Computed properties of ReMo3S4Se2Te2 (P3m1)

This crystal was built from WMo3S4Se2Te2 (P3m1) by replacing W by Re.

rVV10: plane-wave DFT (our DFT code), gave the structure
HSE06+D3(BJ): hybrid DFT (our DFT code), relaxed for itself

Computing times, on virtual CPUs of a shared Intel Xeon server
Method | k-points | One run
rVV10 (our DFT code) | 12×12×1 | 96 s on 1 CPU
TASK (VASP) | 12×12×1 | not given
r2SCAN+D3(BJ) (our DFT code) | 12×12×1 | 92 s on 1 CPU
HSE06+D3(BJ) (our DFT code) | 11×11×1 | 2.5 min on 6 CPUs
One run is the wall time to compute the 12-atom cell from scratch, at fixed geometry with those k-points, plus any analysis of its bands, orbitals and charges, which differs between methods.

A machine-learned potential finds that this structure, once disturbed, distorts and gains at least 16 meV per atom. The formation energy's elemental references include the S8 molecule. HSE06+D3(BJ) (our DFT code): In tests on layered crystals, this functional made a layer's own lattice about 1% too small, and put the layers about 3% too close. HSE06+D3(BJ) tends to make a metal's bands too wide and its moments too large, so a GGA is often nearer to measurement. The density of states is a broadened average over interpolated bands, and can be 20% or more from the value at the Fermi level itself. The geometry comes from the rVV10 functional, which tends to make lattice constants too large, by up to about 3%.

Property | rVV10 | HSE06+D3(BJ)
Formation energy (eV/atom) | −0.483 | −0.605
Volume per atom (Å³) | 21.17 | 18.82
Bulk modulus (GPa) | 51 | n/a
Density of states within 0.4 eV of E_F (states/eV per atom) | 0.31 | 0.18

It has no band gap in rVV10. It has none in HSE06+D3(BJ) either.

At 0 K, rVV10 finds no imaginary vibration at the zone centre.

{"space_group": "P3m1 (No. 156)", "abc_angstrom": [3.369, 3.369, 25.843], "angles": [90, 90, 120], "sites": [["S", "1b", 0.3333, 0.6667, 0.0586], ["S", "1b", 0.3333, 0.6667, 0.4284], ["S", "1b", 0.3333, 0.6667, 0.5466], ["S", "1b", 0.3333, 0.6667, 0.9461], ["Se", "1a", 0, 0, 0.1784], ["Se", "1a", 0, 0, 0.3086], ["Mo", "1a", 0, 0, 0.4875], ["Mo", "1b", 0.3333, 0.6667, 0.2434], ["Mo", "1b", 0.3333, 0.6667, 0.7465], ["Te", "1a", 0, 0, 0.6723], ["Te", "1a", 0, 0, 0.8206], ["Re", "1a", 0, 0, 0.0024]]}